Relaxed structures: Na2GeMoN4

In Na2GeMoN4, every Ge atom was replaced by Si or Sn. Each began in the structure of Na2GeMoN4, and the atoms and the lattice relaxed within its symmetry.

Na2GeMoN4 (I-4), relaxed in PBEsol (our DFT code):
{"group": "I-4", "cell": {"a": 5.225, "c": 8.302}, "sites": [["Ge", "2b", 0, 0, 0.5], ["Mo", "2c", 0, 0.5, 0.25], ["N", "8g", 0.1524, 0.2483, 0.374], ["Na", "2a", 0, 0, 0], ["Na", "2d", 0, 0.5, 0.75]]}

Na2GeMoN4 (I-4), relaxed in r2SCAN-L (VASP):
{"group": "I-4", "cell": {"a": 5.213, "c": 8.321}, "sites": [["Ge", "2b", 0, 0, 0.5], ["Mo", "2c", 0, 0.5, 0.25], ["N", "8g", 0.1564, 0.248, 0.3742], ["Na", "2a", 0, 0, 0], ["Na", "2d", 0, 0.5, 0.75]]}

Na2GeMoN4 (I-4), relaxed in LDA (CP2K):
{"group": "I-4", "cell": {"a": 5.147, "c": 8.261}, "sites": [["Ge", "2b", 0, 0, 0.5], ["Mo", "2c", 0, 0.5, 0.25], ["N", "8g", 0.1553, 0.2457, 0.3748], ["Na", "2a", 0, 0, 0], ["Na", "2d", 0, 0.5, 0.75]]}

Na2SiMoN4 (I-4), relaxed in PBEsol (our DFT code):
{"group": "I-4", "cell": {"a": 5.164, "c": 8.112}, "sites": [["Mo", "2c", 0, 0.5, 0.25], ["N", "8g", 0.1389, 0.2393, 0.3783], ["Na", "2a", 0, 0, 0], ["Na", "2d", 0, 0.5, 0.75], ["Si", "2b", 0, 0, 0.5]]}

Na2SiMoN4 (I-4), relaxed in r2SCAN (our DFT code):
{"group": "I-4", "cell": {"a": 5.171, "c": 8.066}, "sites": [["Mo", "2c", 0, 0.5, 0.25], ["N", "8g", 0.139, 0.239, 0.3787], ["Na", "2a", 0, 0, 0], ["Na", "2d", 0, 0.5, 0.75], ["Si", "2b", 0, 0, 0.5]]}

Na2SiMoN4 (I-4), relaxed in r2SCAN-L (VASP):
{"group": "I-4", "cell": {"a": 5.148, "c": 8.083}, "sites": [["Mo", "2c", 0, 0.5, 0.25], ["N", "8g", 0.1424, 0.2381, 0.3789], ["Na", "2a", 0, 0, 0], ["Na", "2d", 0, 0.5, 0.75], ["Si", "2b", 0, 0, 0.5]]}

Na2SiMoN4 (I-4), relaxed in LDA (CP2K):
{"group": "I-4", "cell": {"a": 5.097, "c": 8.077}, "sites": [["Mo", "2c", 0, 0.5, 0.25], ["N", "8g", 0.1434, 0.2379, 0.3788], ["Na", "2a", 0, 0, 0], ["Na", "2d", 0, 0.5, 0.75], ["Si", "2b", 0, 0, 0.5]]}

Na2SnMoN4 (I-4), relaxed in PBEsol (our DFT code):
{"group": "I-4", "cell": {"a": 5.299, "c": 8.8}, "sites": [["Mo", "2c", 0, 0.5, 0.25], ["N", "8g", 0.1725, 0.2648, 0.3668], ["Na", "2a", 0, 0, 0], ["Na", "2d", 0, 0.5, 0.75], ["Sn", "2b", 0, 0, 0.5]]}

Na2SnMoN4 (I-4), relaxed in r2SCAN (our DFT code):
{"group": "I-4", "cell": {"a": 5.312, "c": 8.769}, "sites": [["Mo", "2c", 0, 0.5, 0.25], ["N", "8g", 0.1721, 0.2651, 0.3672], ["Na", "2a", 0, 0, 0], ["Na", "2d", 0, 0.5, 0.75], ["Sn", "2b", 0, 0, 0.5]]}

Na2SnMoN4 (I-4), relaxed in r2SCAN-L (VASP):
{"group": "I-4", "cell": {"a": 5.286, "c": 8.837}, "sites": [["Mo", "2c", 0, 0.5, 0.25], ["N", "8g", 0.1763, 0.2649, 0.3669], ["Na", "2a", 0, 0, 0], ["Na", "2d", 0, 0.5, 0.75], ["Sn", "2b", 0, 0, 0.5]]}

Na2SnMoN4 (I-4), relaxed in LDA (CP2K):
{"group": "I-4", "cell": {"a": 5.222, "c": 8.745}, "sites": [["Mo", "2c", 0, 0.5, 0.25], ["N", "8g", 0.1745, 0.2621, 0.3678], ["Na", "2a", 0, 0, 0], ["Na", "2d", 0, 0.5, 0.75], ["Sn", "2b", 0, 0, 0.5]]}

Na2SiMoN4 (I-4), held on the lattice of Na2GeMoN4, relaxed in HSE06 (our DFT code):
{"group": "I-4", "cell": {"a": 5.228, "c": 8.284}, "sites": [["Mo", "2c", 0, 0.5, 0.25], ["N", "8g", 0.1258, 0.2402, 0.3777], ["Na", "2a", 0, 0, 0], ["Na", "2d", 0, 0.5, 0.75], ["Si", "2b", 0, 0, 0.5]]}

Na2SiMoN4 (I-4), held on the lattice of Na2GeMoN4, relaxed in PBEsol (our DFT code):
{"group": "I-4", "cell": {"a": 5.225, "c": 8.303}, "sites": [["Mo", "2c", 0, 0.5, 0.25], ["N", "8g", 0.1295, 0.2395, 0.3779], ["Na", "2a", 0, 0, 0], ["Na", "2d", 0, 0.5, 0.75], ["Si", "2b", 0, 0, 0.5]]}

Na2SiMoN4 (I-4), held on the lattice of Na2GeMoN4, relaxed in r2SCAN (our DFT code):
{"group": "I-4", "cell": {"a": 5.234, "c": 8.257}, "sites": [["Mo", "2c", 0, 0.5, 0.25], ["N", "8g", 0.1296, 0.2392, 0.3783], ["Na", "2a", 0, 0, 0], ["Na", "2d", 0, 0.5, 0.75], ["Si", "2b", 0, 0, 0.5]]}

Na2SiMoN4 (I-4), held on the lattice of Na2GeMoN4, relaxed in r2SCAN-L (VASP):
{"group": "I-4", "cell": {"a": 5.214, "c": 8.321}, "sites": [["Mo", "2c", 0, 0.5, 0.25], ["N", "8g", 0.132, 0.2383, 0.3785], ["Na", "2a", 0, 0, 0], ["Na", "2d", 0, 0.5, 0.75], ["Si", "2b", 0, 0, 0.5]]}

Na2SiMoN4 (I-4), held on the lattice of Na2GeMoN4, relaxed in LDA (CP2K):
{"group": "I-4", "cell": {"a": 5.147, "c": 8.262}, "sites": [["Mo", "2c", 0, 0.5, 0.25], ["N", "8g", 0.1352, 0.238, 0.3784], ["Na", "2a", 0, 0, 0], ["Na", "2d", 0, 0.5, 0.75], ["Si", "2b", 0, 0, 0.5]]}
